Relaxed structures: MgZn2S3

Films of MgZn2S3 with (11-20) faces were cut to different thicknesses. Each has the bulk's composition, and bare surfaces. Indices refer to the conventional cell of the ordered crystal (P3m1). On the cubic axes of the simpler crystal in which Mg and Zn aren't told apart, (11-20) is of the type {110}. The in-plane lattice was held at the bulk's, and all atoms relaxed.

The (11-20) surface of MgZn2S3 (P3m1), 3.9 Å film, relaxed in PBEsol (GPAW):
12
Lattice="9.4821 0 0 0 6.667 0 0 0 14.9251" pbc="T T F"
S 0.938 0.972 6.219
S 4.091 5.705 6.53
S 7.422 4.033 6.563
Zn 2.975 0.914 7.091
Zn 6.165 5.814 7.295
Mg 9.225 5.896 7.391
Mg 9.225 2.563 7.534
Zn 6.165 2.48 7.63
Zn 2.975 4.248 7.834
S 7.422 0.7 8.363
S 4.091 2.371 8.395
S 0.938 4.306 8.706

The (11-20) surface of MgZn2S3 (P3m1), 5.8 Å film, relaxed in PBEsol (GPAW):
18
Lattice="9.4821 0 0 0 6.667 0 0 0 16.8503" pbc="T T F"
S 0.901 1.1 6.311
S 7.045 3.387 6.417
S 3.965 5.587 6.423
Mg 9.407 3.226 6.694
Zn 3.054 0.924 6.907
Zn 6.141 5.377 6.924
Mg 0.122 0.142 8.425
S 7.133 0.146 8.425
S 4.038 2.343 8.425
Zn 6.398 2.389 8.425
S 0.957 4.531 8.425
Zn 3.295 4.584 8.425
Zn 3.054 0.924 9.943
Zn 6.141 5.377 9.927
Mg 9.407 3.226 10.156
S 7.045 3.387 10.433
S 3.965 5.587 10.427
S 0.901 1.1 10.539

The (11-20) surface of MgZn2S3 (P3m1), 7.7 Å film, relaxed in PBEsol (GPAW):
24
Lattice="9.4821 0 0 0 6.667 0 0 0 18.7754" pbc="T T F"
S 0.918 1.098 6.234
S 7.034 3.4 6.399
S 3.96 5.584 6.429
Mg 9.378 3.165 6.782
Zn 3.028 0.897 6.978
Zn 6.11 5.351 7.032
Mg 0.077 0.073 8.249
Zn 6.347 2.33 8.309
Zn 3.253 4.527 8.344
S 7.109 0.115 8.49
S 4.012 2.307 8.471
S 0.926 4.489 8.482
S 0.926 1.155 10.293
S 7.109 3.449 10.285
S 4.012 5.64 10.304
Zn 3.253 1.193 10.431
Mg 0.077 3.406 10.527
Zn 6.347 5.663 10.466
Zn 6.11 2.018 11.743
Zn 3.028 4.231 11.798
Mg 9.378 6.498 11.994
S 3.96 2.251 12.347
S 7.034 0.066 12.376
S 0.918 4.431 12.541
